Relaxed structures: Y2Tl2SSe3

In Y2Tl2SSe3, every Y atom was replaced by Al, Sc, La or Lu. Each began in the structure of Y2Tl2SSe3, and the atoms and the lattice relaxed within its symmetry.

Y2Tl2SSe3 (P3m1), relaxed in LDA (GPAW):
{"group": "P3m1", "cell": {"a": 4.003, "c": 14.963}, "sites": [["S", "1b", "1/3", "2/3", 0.1451], ["Se", "1a", 0, 0, 0.3482], ["Se", "1a", 0, 0, 0.6414], ["Se", "1b", "1/3", "2/3", 0.8556], ["Tl", "1a", 0, 0, 0.0005], ["Tl", "1b", "1/3", "2/3", 0.4931], ["Y", "1c", "2/3", "1/3", 0.2397], ["Y", "1c", "2/3", "1/3", 0.7478]]}

Al2Tl2SSe3 (P3m1), relaxed in r2SCAN (our DFT code):
{"group": "P3m1", "cell": {"a": 3.724, "c": 15.375}, "sites": [["Al", "1c", "2/3", "1/3", 0.2405], ["Al", "1c", "2/3", "1/3", 0.7482], ["S", "1b", "1/3", "2/3", 0.1585], ["Se", "1a", 0, 0, 0.3323], ["Se", "1a", 0, 0, 0.6573], ["Se", "1b", "1/3", "2/3", 0.84], ["Tl", "1a", 0, 0, 0.0013], ["Tl", "1b", "1/3", "2/3", 0.4934]]}

Al2Tl2SSe3 (P3m1), relaxed in PBEsol (our DFT code):
{"group": "P3m1", "cell": {"a": 3.696, "c": 15.126}, "sites": [["Al", "1c", "2/3", "1/3", 0.2402], ["Al", "1c", "2/3", "1/3", 0.7482], ["S", "1b", "1/3", "2/3", 0.1569], ["Se", "1a", 0, 0, 0.3339], ["Se", "1a", 0, 0, 0.6554], ["Se", "1b", "1/3", "2/3", 0.8418], ["Tl", "1a", 0, 0, 0.0016], ["Tl", "1b", "1/3", "2/3", 0.4935]]}

Al2Tl2SSe3 (P3m1), relaxed in LDA (GPAW):
{"group": "P3m1", "cell": {"a": 3.662, "c": 14.904}, "sites": [["Al", "1c", "2/3", "1/3", 0.2401], ["Al", "1c", "2/3", "1/3", 0.7482], ["S", "1b", "1/3", "2/3", 0.1559], ["Se", "1a", 0, 0, 0.3349], ["Se", "1a", 0, 0, 0.6543], ["Se", "1b", "1/3", "2/3", 0.8428], ["Tl", "1a", 0, 0, 0.0016], ["Tl", "1b", "1/3", "2/3", 0.4935]]}

Sc2Tl2SSe3 (P3m1), relaxed in PBEsol (our DFT code):
{"group": "P3m1", "cell": {"a": 3.844, "c": 15.122}, "sites": [["S", "1b", "1/3", "2/3", 0.1507], ["Sc", "1c", "2/3", "1/3", 0.2396], ["Sc", "1c", "2/3", "1/3", 0.748], ["Se", "1a", 0, 0, 0.3418], ["Se", "1a", 0, 0, 0.6476], ["Se", "1b", "1/3", "2/3", 0.8491], ["Tl", "1a", 0, 0, 0.001], ["Tl", "1b", "1/3", "2/3", 0.4936]]}

Sc2Tl2SSe3 (P3m1), relaxed in LDA (GPAW):
{"group": "P3m1", "cell": {"a": 3.791, "c": 14.916}, "sites": [["S", "1b", "1/3", "2/3", 0.1495], ["Sc", "1c", "2/3", "1/3", 0.2396], ["Sc", "1c", "2/3", "1/3", 0.748], ["Se", "1a", 0, 0, 0.3427], ["Se", "1a", 0, 0, 0.6464], ["Se", "1b", "1/3", "2/3", 0.85], ["Tl", "1a", 0, 0, 0.0013], ["Tl", "1b", "1/3", "2/3", 0.4938]]}

La2Tl2SSe3 (P3m1), relaxed in PBEsol (our DFT code):
{"group": "P3m1", "cell": {"a": 4.306, "c": 15.01}, "sites": [["La", "1c", "2/3", "1/3", 0.2392], ["La", "1c", "2/3", "1/3", 0.7477], ["S", "1b", "1/3", "2/3", 0.144], ["Se", "1a", 0, 0, 0.3508], ["Se", "1a", 0, 0, 0.6397], ["Se", "1b", "1/3", "2/3", 0.8587], ["Tl", "1a", 0, 0, 0.9995], ["Tl", "1b", "1/3", "2/3", 0.4916]]}

Lu2Tl2SSe3 (P3m1), relaxed in PBEsol (our DFT code):
{"group": "P3m1", "cell": {"a": 3.974, "c": 15.22}, "sites": [["Lu", "1c", "2/3", "1/3", 0.2398], ["Lu", "1c", "2/3", "1/3", 0.7479], ["S", "1b", "1/3", "2/3", 0.1482], ["Se", "1a", 0, 0, 0.3451], ["Se", "1a", 0, 0, 0.6447], ["Se", "1b", "1/3", "2/3", 0.8524], ["Tl", "1a", 0, 0, 0.0004], ["Tl", "1b", "1/3", "2/3", 0.4929]]}

Lu2Tl2SSe3 (P3m1), relaxed in LDA (GPAW):
{"group": "P3m1", "cell": {"a": 3.919, "c": 15.008}, "sites": [["Lu", "1c", "2/3", "1/3", 0.2397], ["Lu", "1c", "2/3", "1/3", 0.7479], ["S", "1b", "1/3", "2/3", 0.147], ["Se", "1a", 0, 0, 0.3461], ["Se", "1a", 0, 0, 0.6435], ["Se", "1b", "1/3", "2/3", 0.8534], ["Tl", "1a", 0, 0, 0.0005], ["Tl", "1b", "1/3", "2/3", 0.4932]]}

La2Tl2SSe3 (P3m1), held on the lattice of Y2Tl2SSe3, relaxed in r2SCAN (our DFT code):
{"group": "P3m1", "cell": {"a": 4.121, "c": 15.438}, "sites": [["La", "1c", "2/3", "1/3", 0.2399], ["La", "1c", "2/3", "1/3", 0.7477], ["S", "1b", "1/3", "2/3", 0.1394], ["Se", "1a", 0, 0, 0.354], ["Se", "1a", 0, 0, 0.6357], ["Se", "1b", "1/3", "2/3", 0.8615], ["Tl", "1a", 0, 0, 0.0004], ["Tl", "1b", "1/3", "2/3", 0.4929]]}

La2Tl2SSe3 (P3m1), held on the lattice of Y2Tl2SSe3, relaxed in PBEsol (our DFT code):
{"group": "P3m1", "cell": {"a": 4.057, "c": 15.182}, "sites": [["La", "1c", "2/3", "1/3", 0.2396], ["La", "1c", "2/3", "1/3", 0.7477], ["S", "1b", "1/3", "2/3", 0.1379], ["Se", "1a", 0, 0, 0.3554], ["Se", "1a", 0, 0, 0.6337], ["Se", "1b", "1/3", "2/3", 0.8631], ["Tl", "1a", 0, 0, 0.0007], ["Tl", "1b", "1/3", "2/3", 0.4931]]}

La2Tl2SSe3 (P3m1), held on the lattice of Y2Tl2SSe3, relaxed in LDA (GPAW):
{"group": "P3m1", "cell": {"a": 4.003, "c": 14.963}, "sites": [["La", "1c", "2/3", "1/3", 0.2397], ["La", "1c", "2/3", "1/3", 0.7478], ["S", "1b", "1/3", "2/3", 0.136], ["Se", "1a", 0, 0, 0.3571], ["Se", "1a", 0, 0, 0.6319], ["Se", "1b", "1/3", "2/3", 0.8648], ["Tl", "1a", 0, 0, 0.0009], ["Tl", "1b", "1/3", "2/3", 0.4933]]}
